Trigonal Cs2SeBr3I3 from first principles

Cs2SeBr3I3 was derived from Cs2TeBr3I3 (R3m; itself made from Cs2PtI6 by substitution) by replacing Te by Se.

The geometry is from PBEsol (VASP, 450 eV cutoff) under symmetry constraints. Single-point runs followed with the hybrid HSE06@PBE (GPAW). Values from the machine-learned potential SevenNet-l3i5 follow a separate relaxation.

Computing times, on virtual CPUs of a shared server
Method | k-points | One run
PBEsol (VASP) | 5×5×5 | not given
LAK (VASP) | 5×5×5 | not given
HSE06@PBE (GPAW) | 3×3×3 | 1.9 min on 4 CPUs
SevenNet-l3i5 | n/a | under 1 s on 1 CPU
One run is the wall time to compute the 9-atom cell from scratch, at fixed geometry with those k-points, plus any analysis of its bands, orbitals and charges, which differs between methods.

The HSE06@PBE k-mesh misses a band edge, which was reached by a step of 0.21 eV along the PBEsol bands. Spin-orbit coupling is left out of the properties listed below, though the crystal holds I. The formation energy's elemental references include the Br2 molecule and the I2 molecule.

The crystal is trigonal (R3m). Its primitive cell in JSON:
{"lattice_angstrom": [[3.9322, 2.2702, 6.337], [-3.9322, 2.2702, 6.337], [0.0, -4.5405, 6.337]], "species": ["Br", "Br", "Br", "Se", "I", "I", "I", "Cs", "Cs"], "fractional": [[0.231, 0.7627, 0.7627], [0.7627, 0.231, 0.7627], [0.7627, 0.7627, 0.231], [0.9986, 0.9986, 0.9986], [0.2489, 0.75, 0.2489], [0.2489, 0.2489, 0.75], [0.75, 0.2489, 0.2489], [0.2496, 0.2496, 0.2496], [0.7478, 0.7478, 0.7478]]}

At 0 K, SevenNet-l3i5 finds no imaginary vibration in a supercell of 72 atoms.

Method | Band gap (eV) | Formation energy (eV/atom) | Volume per atom (Å³) | Bulk modulus (GPa)
PBEsol | 1.06 | −1.034 | 37.71 | n/a
HSE06@PBE | 1.91 | n/a | n/a | n/a
SevenNet-l3i5 | n/a | −0.939 | 43.55 | 7

In PBEsol the gap is indirect; the valence edge is mainly I p and Br p; the conduction edge is mainly Se p and Br p.